Orthorhombic In4AlGaAs6 from first principles

This crystal was derived from In2GaAs3 (I-4m2) by replacing 50% of the Ga by Al in an ordered pattern.

How was it computed?
VASP relaxed the cell in PBE, with PBE PAW potentials (Al, Ga_d, As, In_d), a 450 eV cutoff, Gaussian smearing of 0.02 eV. That geometry also served for the hybrid HSE06 (VASP). A copy was also relaxed with the machine-learned potential PET-MAD-S 1.6.

Computing times, on virtual CPUs of a shared server
Method | k-points | One run
PBE (VASP) | 4×4×4 | 4 min on 2 CPUs
HSE06 (VASP) | 2×2×2 | 4.9 min on 8 CPUs
PET-MAD-S 1.6 | n/a | under 1 s on 1 CPU
One run is the wall time to compute the 12-atom cell from scratch, at fixed geometry with those k-points, plus any analysis of its bands, orbitals and charges, which differs between methods.

Where are the atoms?
The crystal is orthorhombic (C222). Its primitive cell in extended XYZ format, in Å:
12
Lattice="-4.2632 4.2632 0 -4.2629 -4.2629 0 2.1315 2.1315 9.0905" pbc="T T T"
Al 0 0 0
Ga -4.263 0 0
As -2.131 4.263 4.545
As -2.132 0 4.545
As -4.263 2.14 1.358
As -4.263 -2.139 1.358
As -4.271 2.132 7.733
As 0.008 2.131 7.733
In 0 0 6.132
In -4.263 0 6.133
In -2.132 2.132 2.958
In -2.131 -2.131 2.959

Al has 4 As at 2.52 Å; In has 4 As at 2.66 to 2.67 Å; Ga has 4 As at 2.53 Å.

What is known of its stability?
At 0 K, PET-MAD-S 1.6 finds no imaginary vibration in a supercell of 48 atoms.

What does the calculation predict?
Property | PBE | HSE06 | PET-MAD-S 1.6
Band gap (eV) | 0.00 | 0.58 | n/a
Formation energy (eV/atom) | −0.283 | n/a | −0.414
Volume per atom (Å³) | 27.53 | n/a | 26.46
Bulk modulus (GPa) | n/a | n/a | 59

It has no band gap in PBE. The tight-binding model GFN1-xTB has no result, as it failed a test of convergence.